Crystal record: Li6Ba4TaNbN8 (C2)

Li6Ba4TaNbN8 was built from Li3Ba2TaN4 (C2/c) by replacing 50% of the Ta by Nb in an ordered pattern.

Method
HSE06: hybrid DFT (VASP), gave the structure
r2SCAN: meta-GGA DFT (VASP), relaxed for itself
PET-OMAD-S: machine-learned potential, relaxed for itself
MS0: meta-GGA DFT (VASP), at the HSE06 geometry

Computing times, on virtual CPUs of a shared Intel Xeon server
Method | k-points | One run
HSE06 (VASP) | 2×2×1 | 6.8 min on 4 CPUs
r2SCAN (VASP) | 5×5×2 | 6.2 min on 4 CPUs
MS0 (VASP) | 5×5×2 | 13 min on 2 CPUs
LAK (VASP) | 5×5×2 | 20 min on 2 CPUs
RS-DDH (VASP) | 3×3×1 | 7.4 min on 8 CPUs
PET-OMAD-S | n/a | under 1 s on 1 CPU
One run is the wall time to compute the 20-atom cell from scratch, at fixed geometry with those k-points, plus any analysis of its bands, orbitals and charges, which differs between methods. One run of RS-DDH (VASP) leaves out the run for its permittivity. Semilocal runs correct the energies, forces and stresses of HSE06 (VASP) for a coarse k-mesh, and a single run's time leaves them out.

MS0 is the first meta-GGA “made simple”. MS0 typically makes a semiconductor's gap 0.6 eV too narrow. The HSE06 k-mesh is coarse, which can put its gap about 0.1 eV off.

Properties
Band gap (eV): HSE06 gives 3.44, r2SCAN gives 2.82, MS0 gives 2.85
Formation energy (eV/atom): HSE06 gives −0.925, r2SCAN gives −1.060, PET-OMAD-S gives −0.920
Volume per atom (Å³): HSE06 gives 15.25, r2SCAN gives 15.40, PET-OMAD-S gives 15.07
Bulk modulus (GPa): PET-OMAD-S gives 65
Harmonic-mean hole mass (m_e): r2SCAN gives 1.82, MS0 gives 1.76

In HSE06 the gap is indirect.

Stability
At 0 K, PET-OMAD-S finds no imaginary vibration in a supercell of 80 atoms.

Structure
data_Li6Ba4TaNbN8
_symmetry_space_group_name_H-M 'C2'
_symmetry_Int_Tables_number 5
_cell_length_a 11.215
_cell_length_b 5.638
_cell_length_c 11.017
_cell_angle_alpha 90
_cell_angle_beta 118.85
_cell_angle_gamma 90
loop_
_atom_site_label
_atom_site_fract_x
_atom_site_fract_y
_atom_site_fract_z
Li1 0 0.1149 0
Li2 0 0.8837 0.5
Li3 0.179 0.2105 0.2954
Li4 0.3215 0.2899 0.205
N1 0.0782 0.1613 0.4129
N2 0.4221 0.3382 0.0869
N3 0.1374 0.4295 0.1372
N4 0.3626 0.0709 0.3624
Ba1 0.3485 0.7795 0.1387
Ba2 0.3488 0.2211 0.6398
Nb1 0 0.6358 0
Ta1 0 0.3638 0.5